Na2BaMn6O14 (C2)

The starting structure is that of Na2CaGe6O14 (C2), with Ge replaced by Mn, and Ca replaced by Ba.

VASP relaxed the atoms and the lattice in PBE+U, with PBE PAW potentials (O, Na_pv, Mn_pv, Ba_sv_GW), a 520 eV cutoff, Gaussian smearing of 0.05 eV, U = 3.9 eV on Mn d and 3×3×5 k-points along the computed cell's own vectors. r2SCAN was run once at that geometry, with no U, from the same starting spins. The spins are collinear and spin–orbit coupling is left out, so no moment has an orbital part. An atom's moment is the part within a sphere round it, so the atoms' moments needn't add up to the cell's. In a test, such moments on V to Ni lay typically 0.2 to 0.4 μB from measured ordered moments. In a test, a search of spin orders like the one below ended with antiparallel spins for three in four known antiferromagnets, and with parallel ones for seven in eight ferromagnets.

Computing times, on virtual CPUs of a shared server
Method | k-points | Work | Runs | Total CPU time
PBE+U (VASP) | 3×3×5 | 1 cell of 23 atoms, relaxed | 4 | 2.7 h
r2SCAN (VASP) | 3×3×5 | 1 cell of 23 atoms, fixed geometry | 1 | 73 min
A total includes any relaxation, mostly from another method's geometry, and further runs for band edges, spin states, other properties or references, whose cells and meshes can differ.

The PBE+U formation energy is against the pure elements, each relaxed by the same method but with no U on Mn. It includes the fitted corrections of Wang et al. (2021) that the Materials Project uses: −0.687 eV for each O and −1.668 eV for each Mn. In a test on known compounds, such values lay typically 0.05 eV per atom from measured enthalpies, and over 0.18 in one case of ten. It doesn't show whether the crystal is stable against other compounds.

The crystal is monoclinic, C2 (No. 5), with a = 13.899 Å, b = 8.532 Å, c = 5.189 Å, β = 90.5°. These and the sites are of the conventional cell, and the computed one has 23 atoms.

Element | Site | Position | Spin moment in PBE+U (μB) | Spin moment in r2SCAN (μB)
O | 4c | 0.0698, 0.1841, 0.8100 | −0.11 | 0.00
O | 4c | 0.0905, 0.0711, 0.2986 | −0.19 | −0.09
O | 4c | 0.4828, 0.3400, 0.2466 | −0.06 | 0.04
O | 4c | 0.3185, 0.0065, 0.2169 | 0.00 | 0.09
O | 4c | 0.0812, 0.3775, 0.3626 | −0.06 | 0.01
O | 4c | 0.2825, 0.3960, 0.3509 | −0.06 | 0.00
O | 4c | 0.1589, 0.6632, 0.3046 | −0.04 | 0.02
Na | 4c | 0.2147, 0.2118, 0.0323 | 0.00 | 0.00
Mn | 4c | 0.3977, 0.3630, 0.5624 | 3.85 | 3.66
Mn | 2b | 0, 0.2075, 1/2 | 3.32 | 3.10
Mn | 2a | 0, 0.0379, 0 | 3.40 | 3.10
Mn | 4c | 0.1802, 0.4864, 0.4641 | 2.08 | 1.84
Ba | 2a | 0, 0.5553, 0 | 0.00 | 0.01

Property | Method and value
Net spin moment of the 23-atom cell | PBE+U gives 18.00 μB, r2SCAN gives 18.00 μB
Formation energy | PBE+U gives −1.896 eV/atom
Volume | PBE+U gives 13.38 Å³ per atom

In PBE+U the state given has parallel spins, and a gap at the computed k-points. Its spins started with sizes of 5 μB on Mn. The crystal was first relaxed from a start with parallel spins, and two other patterns of signs were then tried at that geometry. The first state is the one given. The nearest other had antiparallel spins that don't cancel, with a net moment of 14.00 μB for this cell, and lay 13 meV per atom of Mn above it. An order that wasn't tried may lie lower. The relaxation kept the symmetry of the atoms and their starting spins. Any distortions of under 0.02 Å were then averaged out.